Relaxed structures: Ca3YAu4

One point defect at a time was put into Ca3YAu4: Ca vacancy; Au-on-Ca antisite; O interstitial. The perfect cell has 32 atoms. Its lattice was held, and the atoms relaxed.

Ca3YAu4 (Im-3m), relaxed in r2SCAN+rVV10:
{"group": "Im-3m", "cell": {"a": 7.14}, "sites": [["Au", "8c", 0.25, 0.25, 0.25], ["Ca", "6b", 0, 0, 0.5], ["Y", "2a", 0, 0, 0]]}

A neutral Ca vacancy in Ca3YAu4 (Im-3m), 32-atom cell, relaxed in r2SCAN:
{"group": "I4/mmm", "cell": {"a": 10.157, "c": 14.365}, "sites": [["Au", "16n", 0, 0.2468, 0.1233], ["Au", "16n", 0, 0.2596, 0.3694], ["Ca", "2a", 0, 0, 0], ["Ca", "4d", 0, 0.5, 0.25], ["Ca", "8f", 0.25, 0.25, 0.25], ["Ca", "8h", 0.2381, 0.2381, 0.5], ["Y", "4c", 0, 0.5, 0], ["Y", "4e", 0, 0, 0.2598]]}

A neutral Ca vacancy in Ca3YAu4 (Im-3m), 32-atom cell, relaxed in PBEsol:
{"group": "I4/mmm", "cell": {"a": 10.056, "c": 14.221}, "sites": [["Au", "16n", 0, 0.2467, 0.1233], ["Au", "16n", 0, 0.259, 0.3699], ["Ca", "2a", 0, 0, 0], ["Ca", "4d", 0, 0.5, 0.25], ["Ca", "8f", 0.25, 0.25, 0.25], ["Ca", "8h", 0.2388, 0.2388, 0.5], ["Y", "4c", 0, 0.5, 0], ["Y", "4e", 0, 0, 0.2596]]}

A neutral Ca vacancy in Ca3YAu4 (Im-3m), 32-atom cell, relaxed in r2SCAN+rVV10:
{"group": "I4/mmm", "cell": {"a": 10.098, "c": 14.28}, "sites": [["Au", "16n", 0, 0.2466, 0.1233], ["Au", "16n", 0, 0.2589, 0.3699], ["Ca", "2a", 0, 0, 0], ["Ca", "4d", 0, 0.5, 0.25], ["Ca", "8f", 0.25, 0.25, 0.25], ["Ca", "8h", 0.2384, 0.2384, 0.5], ["Y", "4c", 0, 0.5, 0], ["Y", "4e", 0, 0, 0.2599]]}

A neutral Au-on-Ca antisite in Ca3YAu4 (Im-3m), 32-atom cell, relaxed in r2SCAN:
{"group": "I4/mmm", "cell": {"a": 10.157, "c": 14.365}, "sites": [["Au", "2b", 0, 0, 0.5], ["Au", "16n", 0, 0.2445, 0.1232], ["Au", "16n", 0, 0.258, 0.3724], ["Ca", "2a", 0, 0, 0], ["Ca", "4d", 0, 0.5, 0.25], ["Ca", "8f", 0.25, 0.25, 0.25], ["Ca", "8h", 0.2382, 0.2382, 0.5], ["Y", "4c", 0, 0.5, 0], ["Y", "4e", 0, 0, 0.2648]]}

A neutral Au-on-Ca antisite in Ca3YAu4 (Im-3m), 32-atom cell, relaxed in PBEsol:
{"group": "I4/mmm", "cell": {"a": 10.056, "c": 14.221}, "sites": [["Au", "2b", 0, 0, 0.5], ["Au", "16n", 0, 0.2447, 0.1234], ["Au", "16n", 0, 0.255, 0.3745], ["Ca", "2a", 0, 0, 0], ["Ca", "4d", 0, 0.5, 0.25], ["Ca", "8f", 0.25, 0.25, 0.25], ["Ca", "8h", 0.2403, 0.2403, 0.5], ["Y", "4c", 0, 0.5, 0], ["Y", "4e", 0, 0, 0.2634]]}

A neutral Au-on-Ca antisite in Ca3YAu4 (Im-3m), 32-atom cell, relaxed in r2SCAN+rVV10:
{"group": "I4/mmm", "cell": {"a": 10.098, "c": 14.28}, "sites": [["Au", "2b", 0, 0, 0.5], ["Au", "16n", 0, 0.2445, 0.1232], ["Au", "16n", 0, 0.2565, 0.3733], ["Ca", "2a", 0, 0, 0], ["Ca", "4d", 0, 0.5, 0.25], ["Ca", "8f", 0.25, 0.25, 0.25], ["Ca", "8h", 0.2393, 0.2393, 0.5], ["Y", "4c", 0, 0.5, 0], ["Y", "4e", 0, 0, 0.2637]]}

A neutral O interstitial in Ca3YAu4 (Im-3m), 32-atom cell, relaxed in r2SCAN:
{"group": "Imm2", "cell": {"a": 10.157, "b": 14.365, "c": 10.157}, "sites": [["Au", "4d", 0, 0.1153, 0.2571], ["Au", "4d", 0, 0.1297, 0.7504], ["Au", "4d", 0, 0.3393, 0.7688], ["Au", "4d", 0, 0.3821, 0.2501], ["Au", "8e", 0.2486, 0.3757, 0.0028], ["Au", "8e", 0.2498, 0.1251, 0.0037], ["Ca", "2a", 0, 0, 0.0014], ["Ca", "2b", 0, 0.5, 0.9873], ["Ca", "4c", 0.2347, 0.5, 0.7519], ["Ca", "4c", 0.2478, 0, 0.7536], ["Ca", "4d", 0, 0.2481, 0.4982], ["Ca", "8e", 0.2432, 0.2532, 0.2556], ["O", "2b", 0, 0.5, 0.7276], ["Y", "2a", 0, 0, 0.507], ["Y", "2b", 0, 0.5, 0.5143], ["Y", "4d", 0, 0.2445, 0.0144]]}

A neutral O interstitial in Ca3YAu4 (Im-3m), 32-atom cell, relaxed in PBEsol:
{"group": "Imm2", "cell": {"a": 10.056, "b": 14.221, "c": 10.056}, "sites": [["Au", "4d", 0, 0.1143, 0.2569], ["Au", "4d", 0, 0.1315, 0.7504], ["Au", "4d", 0, 0.3397, 0.7672], ["Au", "4d", 0, 0.3837, 0.2498], ["Au", "8e", 0.2487, 0.3753, 0.0031], ["Au", "8e", 0.2495, 0.1252, 0.004], ["Ca", "2a", 0, 0, 0.0002], ["Ca", "2b", 0, 0.5, 0.9872], ["Ca", "4c", 0.2354, 0.5, 0.7525], ["Ca", "4c", 0.2467, 0, 0.7538], ["Ca", "4d", 0, 0.2485, 0.4974], ["Ca", "8e", 0.2426, 0.253, 0.2555], ["O", "2b", 0, 0.5, 0.7296], ["Y", "2a", 0, 0, 0.5081], ["Y", "2b", 0, 0.5, 0.5144], ["Y", "4d", 0, 0.2448, 0.0145]]}

A neutral O interstitial in Ca3YAu4 (Im-3m), 32-atom cell, relaxed in r2SCAN+rVV10:
{"group": "Imm2", "cell": {"a": 10.098, "b": 14.28, "c": 10.098}, "sites": [["Au", "4d", 0, 0.1149, 0.2565], ["Au", "4d", 0, 0.1305, 0.7503], ["Au", "4d", 0, 0.3393, 0.7664], ["Au", "4d", 0, 0.3833, 0.2499], ["Au", "8e", 0.2486, 0.3755, 0.0032], ["Au", "8e", 0.2499, 0.375, 0.5043], ["Ca", "2a", 0, 0, 0.0004], ["Ca", "2b", 0, 0.5, 0.986], ["Ca", "4c", 0.2357, 0.5, 0.7526], ["Ca", "4c", 0.2472, 0, 0.7539], ["Ca", "4d", 0, 0.2482, 0.4972], ["Ca", "8e", 0.2427, 0.2532, 0.2556], ["O", "2b", 0, 0.5, 0.7311], ["Y", "2a", 0, 0, 0.5078], ["Y", "2b", 0, 0.5, 0.5153], ["Y", "4d", 0, 0.2447, 0.0143]]}
